Relaxed structures: BP

In BP, a fraction x of the B atoms was replaced by Al. Every composition used one cell of 6 atoms with 3 of these sites, and the atoms and the lattice relaxed.

AlB2P3 (Imm2), relaxed in PBEsol (Quantum ESPRESSO):
{"group": "Imm2", "cell": {"a": 3.366, "b": 10.249, "c": 4.917}, "sites": [["Al", "2a", 0, 0, 0.0027], ["B", "4d", 0, 0.3278, 0.0022], ["P", "2b", 0, 0.5, 0.1867], ["P", "4d", 0, 0.1872, 0.2781]]}

AlB2P3 (Imm2), relaxed in PBE (VASP):
{"group": "Imm2", "cell": {"a": 3.391, "b": 10.315, "c": 4.947}, "sites": [["Al", "2a", 0, 0, 0.998], ["B", "4d", 0, 0.3279, 0.9974], ["P", "2b", 0, 0.5, 0.8123], ["P", "4d", 0, 0.1868, 0.7224]]}

AlP (I-4m2), relaxed in PBEsol (Quantum ESPRESSO):
{"group": "I-4m2", "cell": {"a": 3.866, "c": 5.467}, "sites": [["Al", "2a", 0, 0, 0], ["P", "2c", 0, 0.5, 0.25]]}
